Hexagonal TbMn9In2 from first principles

The starting structure is that of Mg2NdCu9 (P63/mmc), with Nd replaced by Tb, Cu replaced by Mn, and Mg replaced by In.

Method
VASP relaxed the atoms and the lattice in PBE, with PBE PAW potentials (Mn_pv, In_d, Tb_3), a 520 eV cutoff, Gaussian smearing of 0.1 eV and 6×6×2 k-points along the computed cell's own vectors. The spins are collinear and spin–orbit coupling is left out, so no moment has an orbital part. An atom's moment is the part within a sphere round it, so the atoms' moments needn't add up to the cell's. In a test, such moments on V to Ni lay typically 0.2 to 0.4 μB from measured ordered moments.

Computing times, on virtual CPUs of a shared Intel Xeon server
Method | k-points | Work | Runs | Total CPU time
PBE (VASP) | 6×6×2 | 1 cell of 24 atoms, relaxed | 5 | 23 h
A total includes any relaxation, mostly from another method's geometry, and further runs for band edges, spin states, other properties or references, whose cells and meshes can differ.

The 4f electrons of Tb are frozen in the core, as in Tb³⁺, so no computed moment includes theirs. By Hund's rules the free ion has 9 μB, from spin and orbit together, and a crystal's field can lower that. The PBE formation energy is against the pure elements, each relaxed by the same method, and has no fitted corrections. In a test on known compounds, such values lay typically 0.05 eV per atom from measured enthalpies, and over 0.18 in one case of ten.

Structure
The crystal is hexagonal (P63/mmc). Its 24-atom cell in fractional coordinates:
a, b, c = 5.139, 5.139, 15.61 Å; α, β, γ = 90°, 90°, 120°
Mn 0.6667 0.3333 0.75
Mn 0.3333 0.6667 0.25
Mn 0.8305 0.6609 0.8765
Mn 0.3391 0.1695 0.8765
Mn 0 0 0.25
Mn 0 0 0.75
Mn 0 0 0.5
Mn 0 0 0
Mn 0.3391 0.1695 0.6235
Mn 0.1695 0.3391 0.1235
Mn 0.1695 0.8305 0.1235
Mn 0.8305 0.1695 0.6235
Mn 0.8305 0.6609 0.6235
Mn 0.6609 0.8305 0.3765
Mn 0.1695 0.3391 0.3765
Mn 0.6609 0.8305 0.1235
Mn 0.1695 0.8305 0.3765
Mn 0.8305 0.1695 0.8765
In 0.3333 0.6667 0.9602
In 0.6667 0.3333 0.4602
In 0.3333 0.6667 0.5398
In 0.6667 0.3333 0.0398
Tb 0.3333 0.6667 0.75
Tb 0.6667 0.3333 0.25

Spin moments in μB, without the 4f electrons of Tb, in the same order of atoms:
PBE: −2.26 −2.26 2.06 2.06 −2.48 −2.48 −2.33 −2.33 2.06 2.06 2.06 2.06 2.06 2.06 2.06 2.06 2.06 2.06 −0.06 −0.06 −0.06 −0.06 −0.14 −0.14

Results
Property | Method and value
Net spin moment of the 24-atom cell, without the 4f electrons of Tb | PBE gives 10.55 μB
Formation energy | PBE gives 0.149 eV/atom
Volume | PBE gives 14.88 Å³ per atom

In PBE the state given has antiparallel spins that don't cancel, and no gap or one of under 0.1 eV. Its spins started with sizes of 4 μB on Mn. The crystal was relaxed from a start with parallel spins. No other order was tried, so the true one is left open. The relaxation kept the symmetry of the atoms and their starting spins. Any distortions of under 0.02 Å were then averaged out.

As the formation energy is positive, the crystal is unstable against its elements in this method.